Relaxed structures: BaOsF6

In BaOsF6, one Ba atom in 4 was replaced by Ca, Y or Pb. All runs used one cell of 32 atoms, in which the atoms and the lattice relaxed.

BaOsF6 (R-3m), spin-polarized, relaxed in r2SCAN+rVV10:
{"group": "R-3m", "cell": {"a": 7.491, "c": 7.14}, "sites": [["Ba", "3a", 0, 0, 0], ["F", "18h", 0.0925, 0.5462, 0.3288], ["Os", "3b", 0, 0, 0.5]]}

Ca substituting for Ba in BaOsF6 (R-3m), 1 in 4, spin-polarized, relaxed in r2SCAN:
{"group": "R-3m", "cell": {"a": 7.443, "c": 28.418}, "sites": [["Ba", "3b", 0, 0, 0.5], ["Ba", "6c", 0, 0, 0.2512], ["Ca", "3a", 0, 0, 0], ["F", "18h", 0.0868, 0.5434, 0.3289], ["F", "18h", 0.0887, 0.5444, 0.0841], ["F", "18h", 0.0964, 0.5482, 0.8287], ["F", "18h", 0.1012, 0.5506, 0.5909], ["Os", "6c", 0, 0, 0.1196], ["Os", "6c", 0, 0, 0.377]]}

Ca substituting for Ba in BaOsF6 (R-3m), 1 in 4, spin-polarized, relaxed in PBEsol:
{"group": "R-3m", "cell": {"a": 7.417, "c": 28.341}, "sites": [["Ba", "3b", 0, 0, 0.5], ["Ba", "6c", 0, 0, 0.2512], ["Ca", "3a", 0, 0, 0], ["F", "18h", 0.0889, 0.5445, 0.3296], ["F", "18h", 0.0896, 0.5448, 0.0846], ["F", "18h", 0.098, 0.549, 0.8297], ["F", "18h", 0.1025, 0.5513, 0.5913], ["Os", "6c", 0, 0, 0.1199], ["Os", "6c", 0, 0, 0.3771]]}

Ca substituting for Ba in BaOsF6 (R-3m), 1 in 4, spin-polarized, relaxed in r2SCAN+rVV10:
{"group": "R-3m", "cell": {"a": 7.387, "c": 28.254}, "sites": [["Ba", "3b", 0, 0, 0.5], ["Ba", "6c", 0, 0, 0.2512], ["Ca", "3a", 0, 0, 0], ["F", "18h", 0.0844, 0.5422, 0.3289], ["F", "18h", 0.0873, 0.5436, 0.0843], ["F", "18h", 0.0952, 0.5476, 0.8292], ["F", "18h", 0.1, 0.55, 0.5909], ["Os", "6c", 0, 0, 0.1198], ["Os", "6c", 0, 0, 0.377]]}

Y substituting for Ba in BaOsF6 (R-3m), 1 in 4, spin-polarized, relaxed in r2SCAN:
{"group": "R-3m", "cell": {"a": 7.352, "c": 28.545}, "sites": [["Ba", "3b", 0, 0, 0.5], ["Ba", "6c", 0, 0, 0.2483], ["F", "18h", 0.0795, 0.5398, 0.3266], ["F", "18h", 0.085, 0.5425, 0.0851], ["F", "18h", 0.0991, 0.5496, 0.8282], ["F", "18h", 0.1076, 0.5538, 0.5978], ["Os", "6c", 0, 0, 0.117], ["Os", "6c", 0, 0, 0.3785], ["Y", "3a", 0, 0, 0]]}

Y substituting for Ba in BaOsF6 (R-3m), 1 in 4, spin-polarized, relaxed in PBEsol:
{"group": "R-3m", "cell": {"a": 7.33, "c": 28.373}, "sites": [["Ba", "3b", 0, 0, 0.5], ["Ba", "6c", 0, 0, 0.2491], ["F", "18h", 0.0809, 0.5405, 0.3272], ["F", "18h", 0.0848, 0.5424, 0.0857], ["F", "18h", 0.1005, 0.5503, 0.8288], ["F", "18h", 0.1086, 0.5543, 0.5978], ["Os", "6c", 0, 0, 0.1172], ["Os", "6c", 0, 0, 0.3787], ["Y", "3a", 0, 0, 0]]}

Y substituting for Ba in BaOsF6 (R-3m), 1 in 4, spin-polarized, relaxed in r2SCAN+rVV10:
{"group": "R-3m", "cell": {"a": 7.297, "c": 28.415}, "sites": [["Ba", "3b", 0, 0, 0.5], ["Ba", "6c", 0, 0, 0.2487], ["F", "18h", 0.0773, 0.5386, 0.3268], ["F", "18h", 0.0842, 0.5421, 0.0852], ["F", "18h", 0.0981, 0.5491, 0.8289], ["F", "18h", 0.1063, 0.5532, 0.5974], ["Os", "6c", 0, 0, 0.1176], ["Os", "6c", 0, 0, 0.3784], ["Y", "3a", 0, 0, 0]]}

Pb substituting for Ba in BaOsF6 (R-3m), 1 in 4, spin-polarized, relaxed in r2SCAN:
{"group": "R-3m", "cell": {"a": 7.489, "c": 28.675}, "sites": [["Ba", "3b", 0, 0, 0.5], ["Ba", "6c", 0, 0, 0.2507], ["F", "18h", 0.0907, 0.5454, 0.331], ["F", "18h", 0.092, 0.546, 0.0827], ["F", "18h", 0.095, 0.5475, 0.8312], ["F", "18h", 0.0974, 0.5487, 0.5853], ["Os", "6c", 0, 0, 0.1233], ["Os", "6c", 0, 0, 0.3756], ["Pb", "3a", 0, 0, 0]]}

Pb substituting for Ba in BaOsF6 (R-3m), 1 in 4, spin-polarized, relaxed in PBEsol:
{"group": "R-3m", "cell": {"a": 7.446, "c": 28.686}, "sites": [["Ba", "3b", 0, 0, 0.5], ["Ba", "6c", 0, 0, 0.2509], ["F", "18h", 0.0931, 0.5465, 0.332], ["F", "18h", 0.0934, 0.5467, 0.0833], ["F", "18h", 0.0972, 0.5486, 0.8324], ["F", "18h", 0.1002, 0.5501, 0.5859], ["Os", "6c", 0, 0, 0.1236], ["Os", "6c", 0, 0, 0.3756], ["Pb", "3a", 0, 0, 0]]}

Pb substituting for Ba in BaOsF6 (R-3m), 1 in 4, spin-polarized, relaxed in r2SCAN+rVV10:
{"group": "R-3m", "cell": {"a": 7.436, "c": 28.482}, "sites": [["Ba", "3b", 0, 0, 0.5], ["Ba", "6c", 0, 0, 0.2506], ["F", "18h", 0.089, 0.5445, 0.3312], ["F", "18h", 0.0906, 0.5453, 0.0829], ["F", "18h", 0.0936, 0.5468, 0.8316], ["F", "18h", 0.096, 0.548, 0.5854], ["Os", "6c", 0, 0, 0.1234], ["Os", "6c", 0, 0, 0.3756], ["Pb", "3a", 0, 0, 0]]}
